Relaxed structures: Ga24SbTe17Se6

A second Sb atom was put on Te sites at different distances from the first, in Sb-doped Ga4Te3Se. All runs used one cell of 48 atoms, in which the atoms and the lattice relaxed.

Ga24SbTe17Se6 (P31m), relaxed in r2SCAN+D3(BJ):
{"group": "P31m", "cell": {"a": 6.941, "c": 33.012}, "sites": [["Ga", "1a", 0, 0, 0.0943], ["Ga", "1a", 0, 0, 0.168], ["Ga", "1a", 0, 0, 0.5874], ["Ga", "1a", 0, 0, 0.6608], ["Ga", "2b", "1/3", "2/3", 0.0942], ["Ga", "2b", "1/3", "2/3", 0.168], ["Ga", "2b", "1/3", "2/3", 0.5873], ["Ga", "2b", "1/3", "2/3", 0.6607], ["Ga", "3c", 0, 0.321, 0.9168], ["Ga", "3c", 0, 0.3328, 0.8431], ["Ga", "3c", 0, 0.3333, 0.4022], ["Ga", "3c", 0, 0.3333, 0.3285], ["Sb", "1a", 0, 0, 0.9567], ["Se", "1a", 0, 0, 0.2971], ["Se", "2b", "1/3", "2/3", 0.2971], ["Se", "3c", 0, 0.3334, 0.1995], ["Te", "1a", 0, 0, 0.441], ["Te", "1a", 0, 0, 0.804], ["Te", "2b", "1/3", "2/3", 0.441], ["Te", "2b", "1/3", "2/3", 0.8044], ["Te", "2b", "1/3", "2/3", 0.9519], ["Te", "3c", 0, 0.3329, 0.0556], ["Te", "3c", 0, 0.3333, 0.5485], ["Te", "3c", 0, 0.3335, 0.6995]]}

Ga24SbTe17Se6 (P31m), relaxed in PBE+D3(BJ):
{"group": "P31m", "cell": {"a": 6.955, "c": 32.493}, "sites": [["Ga", "1a", 0, 0, 0.093], ["Ga", "1a", 0, 0, 0.1684], ["Ga", "1a", 0, 0, 0.5866], ["Ga", "1a", 0, 0, 0.6616], ["Ga", "2b", "1/3", "2/3", 0.0929], ["Ga", "2b", "1/3", "2/3", 0.1683], ["Ga", "2b", "1/3", "2/3", 0.5865], ["Ga", "2b", "1/3", "2/3", 0.6615], ["Ga", "3c", 0, 0.319, 0.9173], ["Ga", "3c", 0, 0.3329, 0.842], ["Ga", "3c", 0, 0.3333, 0.4039], ["Ga", "3c", 0, 0.3333, 0.3285], ["Sb", "1a", 0, 0, 0.9594], ["Se", "1a", 0, 0, 0.296], ["Se", "2b", "1/3", "2/3", 0.296], ["Se", "3c", 0, 0.3334, 0.2011], ["Te", "1a", 0, 0, 0.4441], ["Te", "1a", 0, 0, 0.8013], ["Te", "2b", "1/3", "2/3", 0.444], ["Te", "2b", "1/3", "2/3", 0.8018], ["Te", "2b", "1/3", "2/3", 0.9534], ["Te", "3c", 0, 0.3328, 0.0528], ["Te", "3c", 0, 0.3332, 0.5463], ["Te", "3c", 0, 0.3335, 0.7017]]}

Ga12SbTe8Se3 (Cm), close pair, relaxed in r2SCAN+D3(BJ):
{"group": "Cm", "cell": {"a": 6.953, "b": 12.066, "c": 32.758, "beta": 91.58}, "sites": [["Ga", "2a", 0.1459, 0.5, 0.3262], ["Ga", "2a", 0.1554, 0.5, 0.4005], ["Ga", "2a", 0.201, 0.5, 0.9184], ["Ga", "2a", 0.2044, 0.5, 0.8451], ["Ga", "2a", 0.2962, 0, 0.1669], ["Ga", "2a", 0.2998, 0, 0.0932], ["Ga", "2a", 0.3428, 0, 0.5873], ["Ga", "2a", 0.3521, 0, 0.6613], ["Ga", "4b", 0.1459, 0.1667, 0.3263], ["Ga", "4b", 0.1557, 0.1666, 0.4006], ["Ga", "4b", 0.2136, 0.1621, 0.8486], ["Ga", "4b", 0.2186, 0.1623, 0.9235], ["Ga", "4b", 0.284, 0.3371, 0.0889], ["Ga", "4b", 0.2892, 0.3372, 0.1642], ["Ga", "4b", 0.3423, 0.3335, 0.5872], ["Ga", "4b", 0.3517, 0.3334, 0.6611], ["Sb", "2a", 0.1058, 0.5, 0.0498], ["Sb", "2a", 0.3977, 0, 0.9626], ["Se", "2a", 0.1329, 0.5, 0.1989], ["Se", "2a", 0.308, 0, 0.2948], ["Se", "4b", 0.1278, 0.1688, 0.1957], ["Se", "4b", 0.3086, 0.3331, 0.2949], ["Te", "2a", 0.1708, 0.5, 0.5481], ["Te", "2a", 0.191, 0.5, 0.7003], ["Te", "2a", 0.3272, 0, 0.4396], ["Te", "2a", 0.367, 0, 0.806], ["Te", "4b", 0.1228, 0.1634, 0.0555], ["Te", "4b", 0.1711, 0.1666, 0.5482], ["Te", "4b", 0.1903, 0.1669, 0.7001], ["Te", "4b", 0.327, 0.3334, 0.4395], ["Te", "4b", 0.3737, 0.3307, 0.8096], ["Te", "4b", 0.3788, 0.337, 0.9564]]}

Ga12SbTe8Se3 (Cm), close pair, relaxed in PBE+D3(BJ):
{"group": "Cm", "cell": {"a": 6.966, "b": 12.093, "c": 32.293, "beta": 91.4}, "sites": [["Ga", "2a", 0.0245, 0, 0.907], ["Ga", "2a", 0.0322, 0, 0.8319], ["Ga", "2a", 0.1339, 0.5, 0.1574], ["Ga", "2a", 0.1418, 0.5, 0.0826], ["Ga", "2a", 0.1758, 0.5, 0.5975], ["Ga", "2a", 0.184, 0.5, 0.6734], ["Ga", "2a", 0.4841, 0.5, 0.338], ["Ga", "2a", 0.4921, 0.5, 0.4135], ["Ga", "4b", 0.0374, 0.3366, 0.8349], ["Ga", "4b", 0.041, 0.3365, 0.9118], ["Ga", "4b", 0.1236, 0.1629, 0.0769], ["Ga", "4b", 0.1269, 0.1628, 0.1533], ["Ga", "4b", 0.1755, 0.1666, 0.5974], ["Ga", "4b", 0.184, 0.1667, 0.6733], ["Ga", "4b", 0.4847, 0.1665, 0.3382], ["Ga", "4b", 0.4928, 0.1664, 0.4137], ["Sb", "2a", 0.2181, 0.5, 0.9519], ["Sb", "2a", 0.4455, 0.5, 0.0369], ["Se", "2a", 0.0216, 0, 0.7059], ["Se", "2a", 0.1942, 0.5, 0.7992], ["Se", "4b", 0.021, 0.3331, 0.7058], ["Se", "4b", 0.1998, 0.169, 0.8019], ["Te", "2a", 0.0046, 0, 0.5571], ["Te", "2a", 0.1456, 0.5, 0.2976], ["Te", "2a", 0.1638, 0.5, 0.4541], ["Te", "2a", 0.4731, 0.5, 0.197], ["Te", "4b", 0.0047, 0.3334, 0.5572], ["Te", "4b", 0.1466, 0.167, 0.2979], ["Te", "4b", 0.1634, 0.1665, 0.4539], ["Te", "4b", 0.2016, 0.1627, 0.9468], ["Te", "4b", 0.4642, 0.1622, 0.0425], ["Te", "4b", 0.4654, 0.1697, 0.1941]]}

Ga12SbTe8Se3 (P31m), middle pair, spin-polarized, relaxed in r2SCAN+D3(BJ):
{"group": "P31m", "cell": {"a": 6.963, "c": 32.884}, "sites": [["Ga", "1a", 0, 0, 0.094], ["Ga", "1a", 0, 0, 0.168], ["Ga", "1a", 0, 0, 0.5884], ["Ga", "1a", 0, 0, 0.662], ["Ga", "2b", "1/3", "2/3", 0.0937], ["Ga", "2b", "1/3", "2/3", 0.1678], ["Ga", "2b", "1/3", "2/3", 0.5886], ["Ga", "2b", "1/3", "2/3", 0.6623], ["Ga", "3c", 0, 0.3246, 0.8403], ["Ga", "3c", 0, 0.3247, 0.9157], ["Ga", "3c", 0, 0.3333, 0.4028], ["Ga", "3c", 0, 0.3333, 0.3288], ["Sb", "1a", 0, 0, 0.8028], ["Sb", "1a", 0, 0, 0.9531], ["Se", "1a", 0, 0, 0.2975], ["Se", "2b", "1/3", "2/3", 0.2975], ["Se", "3c", 0, 0.3335, 0.1993], ["Te", "1a", 0, 0, 0.4416], ["Te", "2b", "1/3", "2/3", 0.4416], ["Te", "2b", "1/3", "2/3", 0.8052], ["Te", "2b", "1/3", "2/3", 0.9508], ["Te", "3c", 0, 0.3327, 0.7011], ["Te", "3c", 0, 0.3327, 0.055], ["Te", "3c", 0, 0.3336, 0.5496]]}

Ga12SbTe8Se3 (P31m), middle pair, spin-polarized, relaxed in PBE+D3(BJ):
{"group": "P31m", "cell": {"a": 6.965, "c": 32.408}, "sites": [["Ga", "1a", 0, 0, 0.093], ["Ga", "1a", 0, 0, 0.1685], ["Ga", "1a", 0, 0, 0.5873], ["Ga", "1a", 0, 0, 0.6625], ["Ga", "2b", "1/3", "2/3", 0.0926], ["Ga", "2b", "1/3", "2/3", 0.1683], ["Ga", "2b", "1/3", "2/3", 0.5876], ["Ga", "2b", "1/3", "2/3", 0.6629], ["Ga", "3c", 0, 0.3223, 0.8394], ["Ga", "3c", 0, 0.3223, 0.9159], ["Ga", "3c", 0, 0.3333, 0.4044], ["Ga", "3c", 0, 0.3333, 0.3289], ["Sb", "1a", 0, 0, 0.7986], ["Sb", "1a", 0, 0, 0.9567], ["Se", "1a", 0, 0, 0.2963], ["Se", "2b", "1/3", "2/3", 0.2963], ["Se", "3c", 0, 0.3335, 0.2011], ["Te", "1a", 0, 0, 0.4447], ["Te", "2b", "1/3", "2/3", 0.4446], ["Te", "2b", "1/3", "2/3", 0.8026], ["Te", "2b", "1/3", "2/3", 0.9527], ["Te", "3c", 0, 0.3325, 0.7031], ["Te", "3c", 0, 0.3325, 0.0524], ["Te", "3c", 0, 0.3336, 0.5472]]}

Ga12SbTe8Se3 (P3), far pair, spin-polarized, relaxed in r2SCAN+D3(BJ):
{"group": "P3", "cell": {"a": 6.952, "c": 32.918}, "sites": [["Ga", "1a", 0, 0, 0.094], ["Ga", "1a", 0, 0, 0.1679], ["Ga", "1a", 0, 0, 0.5881], ["Ga", "1a", 0, 0, 0.6617], ["Ga", "1b", "1/3", "2/3", 0.0939], ["Ga", "1b", "1/3", "2/3", 0.1679], ["Ga", "1b", "1/3", "2/3", 0.5884], ["Ga", "1b", "1/3", "2/3", 0.6621], ["Ga", "1c", "2/3", "1/3", 0.0943], ["Ga", "1c", "2/3", "1/3", 0.1682], ["Ga", "1c", "2/3", "1/3", 0.5884], ["Ga", "1c", "2/3", "1/3", 0.6621], ["Ga", "3d", 0.001, 0.3285, 0.8407], ["Ga", "3d", 0.3333, 0, 0.3288], ["Ga", "3d", 0.3333, 0, 0.4027], ["Ga", "3d", 0.3393, 0.0049, 0.9154], ["Sb", "1a", 0, 0, 0.8036], ["Sb", "1c", "2/3", "1/3", 0.9525], ["Se", "1a", 0, 0, 0.2975], ["Se", "1b", "1/3", "2/3", 0.2975], ["Se", "1c", "2/3", "1/3", 0.2975], ["Se", "3d", 0.0003, 0.3334, 0.1995], ["Te", "1a", 0, 0, 0.4416], ["Te", "1a", 0, 0, 0.9513], ["Te", "1b", "1/3", "2/3", 0.4415], ["Te", "1b", "1/3", "2/3", 0.8039], ["Te", "1b", "1/3", "2/3", 0.9521], ["Te", "1c", "2/3", "1/3", 0.4416], ["Te", "1c", "2/3", "1/3", 0.8048], ["Te", "3d", 0, 0.3337, 0.5494], ["Te", "3d", 0, 0.3323, 0.7008], ["Te", "3d", 0.3343, 0.001, 0.0552]]}

Ga12SbTe8Se3 (P3), far pair, spin-polarized, relaxed in PBE+D3(BJ):
{"group": "P3", "cell": {"a": 6.966, "c": 32.389}, "sites": [["Ga", "1a", 0, 0, 0.0924], ["Ga", "1a", 0, 0, 0.1682], ["Ga", "1a", 0, 0, 0.5873], ["Ga", "1a", 0, 0, 0.6624], ["Ga", "1b", "1/3", "2/3", 0.0924], ["Ga", "1b", "1/3", "2/3", 0.1681], ["Ga", "1b", "1/3", "2/3", 0.5878], ["Ga", "1b", "1/3", "2/3", 0.6631], ["Ga", "1c", "2/3", "1/3", 0.093], ["Ga", "1c", "2/3", "1/3", 0.1685], ["Ga", "1c", "2/3", "1/3", 0.5877], ["Ga", "1c", "2/3", "1/3", 0.6631], ["Ga", "3d", 0.0009, 0.3258, 0.8395], ["Ga", "3d", 0.3333, 0, 0.3289], ["Ga", "3d", 0.3333, 0, 0.4045], ["Ga", "3d", 0.3416, 0.0074, 0.9158], ["Sb", "1a", 0, 0, 0.7997], ["Sb", "1c", "2/3", "1/3", 0.9556], ["Se", "1a", 0, 0, 0.2963], ["Se", "1b", "1/3", "2/3", 0.2963], ["Se", "1c", "2/3", "1/3", 0.2963], ["Se", "3d", 0.0004, 0.3334, 0.201], ["Te", "1a", 0, 0, 0.4447], ["Te", "1a", 0, 0, 0.9529], ["Te", "1b", "1/3", "2/3", 0.4447], ["Te", "1b", "1/3", "2/3", 0.8018], ["Te", "1b", "1/3", "2/3", 0.9535], ["Te", "1c", "2/3", "1/3", 0.4447], ["Te", "1c", "2/3", "1/3", 0.8025], ["Te", "3d", 0.0001, 0.3339, 0.5473], ["Te", "3d", 0.3318, 0, 0.7032], ["Te", "3d", 0.3348, 0.0015, 0.0522]]}
